Orthorhombic Au3In2GaSb2 from first principles

This crystal was built from Ag3In3Sb2 (Pmm2; itself made from Ag3Sn by substitution) by replacing Ag by Au, then replacing 33.3% of the In by Ga in an ordered pattern.

How was it computed?
The geometry is from PBE (VASP, 450 eV cutoff) under symmetry constraints. Values from the machine-learned potential PET-OMAD-S follow a separate relaxation.

Computing times, on virtual CPUs of a shared server
Method | k-points | One run
PBE (VASP) | 7×4×7 | 4.7 min on 1 CPU
r2SCAN (VASP) | 7×4×7 | 4.1 min on 4 CPUs
PET-OMAD-S | n/a | under 1 s on 1 CPU
One run is the wall time to compute the 8-atom cell from scratch, at fixed geometry with those k-points, plus any analysis of its bands, orbitals and charges, which differs between methods.

The density of states is a broadened average over interpolated bands, and can be 20% or more from the value at the Fermi level itself.

Where are the atoms?
The crystal is orthorhombic (Pmm2). Its primitive cell in extended XYZ format, in Å:
8
Lattice="4.8662 0 0 0 8.1949 0 0 0 5.0632" pbc="T T T"
Au 0 4.097 1.244
Au 2.433 2.535 0.216
Au 2.433 5.66 0.216
Ga 2.433 0 0.726
In 0 2.167 3.989
In 0 6.028 3.989
Sb 0 0 2.128
Sb 2.433 4.097 2.681

What does the calculation predict?
Property | PBE | PET-OMAD-S
Formation energy (eV/atom) | −0.050 | −0.035
Volume per atom (Å³) | 25.24 | 23.71
Bulk modulus (GPa) | n/a | 68
Density of states within 0.4 eV of E_F (states/eV per atom) | 0.40 | n/a

It has no band gap in PBE.

What is known of its stability?
At 0 K, PET-OMAD-S finds a vibration that is very soft or unstable. Its PBE energy of mixing from Au3In3Sb2 and Au3Ga3Sb2 in the Pmm2 structure is +6 meV/atom.